Monoclinic CrMnFe2O6 from first principles

The starting structure is that of MnVO3 (P21/m), with the Mn on one of its sites replaced by Cr, and V replaced by Fe.

VASP relaxed the atoms and the lattice in PBE+U, with PBE PAW potentials (O, Cr_pv, Mn_pv, Fe_pv), a 520 eV cutoff, Gaussian smearing of 0.05 eV, U = 3.7 eV on Cr d, U = 3.9 eV on Mn d, U = 5.3 eV on Fe d and 5×3×4 k-points along the computed cell's own vectors. r2SCAN was run once at that geometry, with no U, from the same starting spins. Its potential for Cr has the 3p shell in the core. The spins are collinear and spin–orbit coupling is left out, so no moment has an orbital part. An atom's moment is the part within a sphere round it, so the atoms' moments needn't add up to the cell's. In a test, such moments on V to Ni lay typically 0.2 to 0.4 μB from measured ordered moments. In a test, a search of spin orders like the one below ended with antiparallel spins for three in four known antiferromagnets, and with parallel ones for seven in eight ferromagnets.

Computing times, on virtual CPUs of a shared Intel Xeon server
Method | k-points | Work | Runs | Total CPU time
PBE+U (VASP) | 5×3×4 | 1 cell of 20 atoms, relaxed | 8 | 2.3 h
r2SCAN (VASP) | 5×3×4 | 1 cell of 20 atoms, fixed geometry | 1 | 47 min
A total includes any relaxation, mostly from another method's geometry, and further runs for band edges, spin states, other properties or references, whose cells and meshes can differ.

A machine-learned potential finds that the relaxed structure, once disturbed, distorts and gains about 51 meV per atom or more. The PBE+U formation energy is against the pure elements, each relaxed by the same method but with no U on Cr, Mn or Fe. It includes the fitted corrections of Wang et al. (2021) that the Materials Project uses: −0.687 eV for each O, −1.999 eV for each Cr, −1.668 eV for each Mn and −2.256 eV for each Fe. In a test on known compounds, such values lay typically 0.05 eV per atom from measured enthalpies, and over 0.18 in one case of ten. It doesn't show whether the crystal is stable against other compounds.

The crystal is monoclinic, P21/m (No. 11), with a = 4.955 Å, b = 7.855 Å, c = 5.253 Å, β = 90.5°. These and the sites are of the conventional cell, and the computed one has 20 atoms.

Element | Site | Position | Spin moment in PBE+U (μB) | Spin moment in r2SCAN (μB)
O | 2e | 0.8377, 1/4, 0.0859 | 0.07 | 0.12
O | 2e | 0.3386, 3/4, 0.4108 | −0.17 | −0.18
O | 4f | 0.3080, 0.0864, 0.1982 | 0.02 | 0.03
O | 4f | 0.1887, 0.0883, 0.6950 | 0.02 | 0.02
Cr | 2e | 0.0378, 1/4, 0.4419 | −2.92 | −2.80
Mn | 2e | 0.5153, 3/4, 0.0724 | 3.90 | 3.72
Fe | 2d | 1/2, 0, 1/2 | −4.25 | −4.01
Fe | 2a | 0, 0, 0 | 4.25 | 4.00

Property | Method and value
Net spin moment of the 20-atom cell | PBE+U gives 2.00 μB, r2SCAN gives 2.03 μB
Formation energy | PBE+U gives −1.765 eV/atom
Volume | PBE+U gives 10.22 Å³ per atom

In PBE+U the state given has antiparallel spins that don't cancel, and a gap at the computed k-points. Its spins started with sizes of 4 μB on Cr, 5 μB on Mn and 5 μB on Fe. The crystal was first relaxed from a start with parallel spins, and two other patterns of signs were then tried at that geometry. The lower lay 59 meV per atom of Cr, Fe or Mn below the first state, so it was relaxed in its turn and is the one given. The first had parallel spins, with a net moment of 34.00 μB for this cell. An order that wasn't tried may lie lower. The relaxation kept the symmetry of the atoms and their starting spins. Any distortions of under 0.02 Å were then averaged out.